Relaxed structures: K4ZnP2

In K4ZnP2, every Zn atom was replaced by Be or Hg. Each began in the structure of K4ZnP2, and the atoms and the lattice relaxed within its symmetry.

K4ZnP2 (R-3m), relaxed in PBEsol (VASP):
{"group": "R-3m", "cell": {"a": 5.58, "c": 25.936}, "sites": [["K", "6c", 0, 0, 0.2085], ["K", "6c", 0, 0, 0.385], ["P", "6c", 0, 0, 0.0847], ["Zn", "3a", 0, 0, 0]]}

K4ZnP2 (R-3m), relaxed in LDA (SIESTA):
{"group": "R-3m", "cell": {"a": 5.46, "c": 25.601}, "sites": [["K", "6c", 0, 0, 0.2081], ["K", "6c", 0, 0, 0.3852], ["P", "6c", 0, 0, 0.0857], ["Zn", "3a", 0, 0, 0]]}

K4BeP2 (R-3m), relaxed in PBEsol (VASP):
{"group": "R-3m", "cell": {"a": 5.513, "c": 25.009}, "sites": [["Be", "3a", 0, 0, 0], ["K", "6c", 0, 0, 0.2087], ["K", "6c", 0, 0, 0.3771], ["P", "6c", 0, 0, 0.0796]]}

K4HgP2 (R-3m), relaxed in PBEsol (VASP):
{"group": "R-3m", "cell": {"a": 5.61, "c": 26.896}, "sites": [["Hg", "3a", 0, 0, 0], ["K", "6c", 0, 0, 0.2074], ["K", "6c", 0, 0, 0.3905], ["P", "6c", 0, 0, 0.0888]]}

K4HgP2 (R-3m), relaxed in LDA (SIESTA):
{"group": "R-3m", "cell": {"a": 5.452, "c": 26.523}, "sites": [["Hg", "3a", 0, 0, 0], ["K", "6c", 0, 0, 0.2071], ["K", "6c", 0, 0, 0.3892], ["P", "6c", 0, 0, 0.0895]]}
